Relaxed structures: Sr2Au7Zn

One point defect at a time was put into Sr2Au7Zn: Sr vacancy; Au vacancy (site 2 of 5); Au vacancy (site 4 of 5). The perfect cell has 30 atoms. Its lattice was held, and the atoms relaxed.

Sr2Au7Zn (P-4m2), relaxed in r2SCAN:
{"group": "P-4m2", "cell": {"a": 4.163, "c": 12.785}, "sites": [["Au", "1a", 0, 0, 0], ["Au", "1b", 0.5, 0.5, 0], ["Au", "1c", 0.5, 0.5, 0.5], ["Au", "2g", 0, 0.5, 0.1492], ["Au", "2g", 0, 0.5, 0.3599], ["Sr", "2g", 0, 0.5, 0.7529], ["Zn", "1d", 0, 0, 0.5]]}

Sr2Au7Zn (P-4m2), relaxed in PBEsol:
{"group": "P-4m2", "cell": {"a": 4.103, "c": 12.747}, "sites": [["Au", "1a", 0, 0, 0], ["Au", "1b", 0.5, 0.5, 0], ["Au", "1c", 0.5, 0.5, 0.5], ["Au", "2g", 0, 0.5, 0.1494], ["Au", "2g", 0, 0.5, 0.3591], ["Sr", "2g", 0, 0.5, 0.7527], ["Zn", "1d", 0, 0, 0.5]]}

A neutral Sr vacancy in Sr2Au7Zn (P-4m2), 30-atom cell, relaxed in r2SCAN:
29
Lattice="4.1631 4.1631 0 -8.3262 4.1631 0 0 0 12.7851" pbc="T T T"
Au -4.163 4.163 0.025
Au -2.082 6.245 0.058
Au -2.046 4.097 1.94
Au -6.281 4.229 1.94
Au 2.082 4.163 1.914
Sr -0.002 6.209 3.12
Sr -4.161 6.28 3.12
Au -2.096 4.113 4.606
Au -6.23 4.213 4.606
Au 2.082 4.163 4.56
Zn -0.013 0.036 6.382
Au -2.128 2.03 6.413
Au 2.128 2.133 6.413
Zn 0.013 4.127 6.382
Zn -4.163 4.163 6.401
Au -2.082 6.245 6.35
Au 0 2.082 8.163
Au -4.121 6.244 8.2
Au -0.042 6.245 8.2
Sr -2.092 4.146 9.646
Sr -6.234 4.18 9.646
Sr 2.082 4.163 9.628
Au 0 2.082 10.851
Au -0.021 6.239 10.888
Au -4.142 6.25 10.888
Au 0.001 0.017 12.776
Au -2.079 2.067 12.762
Au 2.079 2.097 12.762
Au -0.001 4.146 12.776

A neutral Sr vacancy in Sr2Au7Zn (P-4m2), 30-atom cell, relaxed in PBEsol:
29
Lattice="4.1027 4.1027 0 -8.2053 4.1027 0 0 0 12.7466" pbc="T T T"
Au -4.103 4.103 0.035
Au -2.051 6.154 0.069
Au -2.006 4.021 1.933
Au 2.051 4.103 1.909
Au -6.199 4.184 1.933
Sr -0.013 6.125 3.108
Sr -4.089 6.183 3.108
Au 2.051 4.103 4.538
Au -2.053 4.038 4.579
Au -6.152 4.167 4.579
Au -2.051 6.154 6.315
Zn -0.008 0.034 6.358
Au -2.099 1.998 6.398
Au 2.099 2.105 6.398
Zn -4.103 4.103 6.376
Zn 0.008 4.068 6.358
Au 0 2.051 8.151
Au -0.052 6.148 8.183
Au -4.05 6.16 8.183
Sr -6.141 4.127 9.618
Sr -2.064 4.079 9.618
Sr 2.051 4.103 9.601
Au 0 2.051 10.822
Au -4.073 6.157 10.856
Au -0.03 6.151 10.856
Au 0 0.016 12.74
Au -2.053 2.034 12.723
Au 2.053 2.069 12.723
Au 0 4.087 12.74

A neutral Au vacancy (site 2 of 5) in Sr2Au7Zn (P-4m2), 30-atom cell, relaxed in r2SCAN:
{"group": "C222", "cell": {"a": 5.888, "b": 17.663, "c": 12.785}, "sites": [["Au", "2a", 0, 0, 0], ["Au", "2c", 0, 0.5, 0.5], ["Au", "4g", 0, 0.1629, 0], ["Au", "4g", 0, 0.3292, 0], ["Au", "4h", 0, 0.1607, 0.5], ["Au", "4k", 0.25, 0.25, 0.1512], ["Au", "4k", 0.25, 0.25, 0.3635], ["Au", "8l", 0.2367, 0.4178, 0.8566], ["Au", "8l", 0.2435, 0.4172, 0.6441], ["Sr", "4k", 0.25, 0.25, 0.753], ["Sr", "8l", 0.2417, 0.0835, 0.2436], ["Zn", "2d", 0, 0, 0.5], ["Zn", "4h", 0, 0.3346, 0.5]]}

A neutral Au vacancy (site 2 of 5) in Sr2Au7Zn (P-4m2), 30-atom cell, relaxed in PBEsol:
{"group": "C222", "cell": {"a": 5.802, "b": 17.406, "c": 12.747}, "sites": [["Au", "2a", 0, 0, 0], ["Au", "2c", 0, 0.5, 0.5], ["Au", "4g", 0, 0.1629, 0], ["Au", "4g", 0, 0.329, 0], ["Au", "4h", 0, 0.1613, 0.5], ["Au", "4k", 0.25, 0.25, 0.1508], ["Au", "4k", 0.25, 0.25, 0.3619], ["Au", "8l", 0.2354, 0.4183, 0.8569], ["Au", "8l", 0.2426, 0.417, 0.6449], ["Sr", "4k", 0.25, 0.25, 0.7545], ["Sr", "8l", 0.2405, 0.0836, 0.2441], ["Zn", "2d", 0, 0, 0.5], ["Zn", "4h", 0, 0.3338, 0.5]]}

A neutral Au vacancy (site 4 of 5) in Sr2Au7Zn (P-4m2), 30-atom cell, relaxed in r2SCAN:
29
Lattice="4.1631 4.1631 0 -8.3262 4.1631 0 0 0 12.7851" pbc="T T T"
Au -4.163 4.163 -0.001
Au 0.008 4.199 0.004
Au -4.171 8.29 0.004
Au -6.244 4.173 1.928
Au -2.082 4.154 1.928
Au 2.082 4.163 1.973
Sr 0 2.082 3.198
Sr -0.021 6.236 3.158
Sr -4.142 6.253 3.158
Au -2.111 4.097 4.665
Au -6.215 4.23 4.665
Au 2.082 4.163 4.724
Zn -4.163 4.163 6.335
Zn -0.025 4.308 6.346
Zn -4.138 8.182 6.346
Au -2.082 6.245 6.471
Au -1.443 2.054 6.679
Au 1.443 2.11 6.679
Au -3.947 2.132 8.04
Au -4.38 6.194 8.04
Sr -6.341 4.141 9.479
Sr -1.985 4.185 9.479
Sr 2.082 4.163 9.575
Au -4.152 2.143 10.791
Au 0 2.082 10.828
Au -4.174 6.183 10.791
Au -2.082 6.245 12.736
Au -2.077 2.067 12.784
Au 2.077 2.096 12.784

A neutral Au vacancy (site 4 of 5) in Sr2Au7Zn (P-4m2), 30-atom cell, relaxed in PBEsol:
29
Lattice="4.1027 4.1027 0 -8.2053 4.1027 0 0 0 12.7466" pbc="T T T"
Au -2.044 2.043 0.001
Au 2.044 2.059 0.001
Au -4.103 4.103 0.004
Au -6.154 4.109 1.926
Au -2.051 4.096 1.926
Au 2.051 4.103 1.956
Sr 0 2.051 3.175
Sr -0.021 6.147 3.159
Sr -4.082 6.161 3.159
Au -2.063 4.028 4.642
Au -6.142 4.178 4.642
Au 2.051 4.103 4.684
Zn -4.103 4.103 6.311
Zn -0.004 4.264 6.347
Zn -4.098 8.044 6.347
Au -2.051 6.154 6.435
Au -1.448 2.026 6.626
Au 1.448 2.077 6.626
Au -3.902 2.126 8.046
Au -4.303 6.079 8.046
Sr -6.259 4.076 9.456
Sr -1.947 4.13 9.456
Sr 2.051 4.103 9.533
Au -4.083 2.116 10.769
Au 0 2.051 10.804
Au -4.122 6.089 10.769
Au 0.007 4.138 12.74
Au -2.051 6.154 12.705
Au -4.109 8.17 12.74
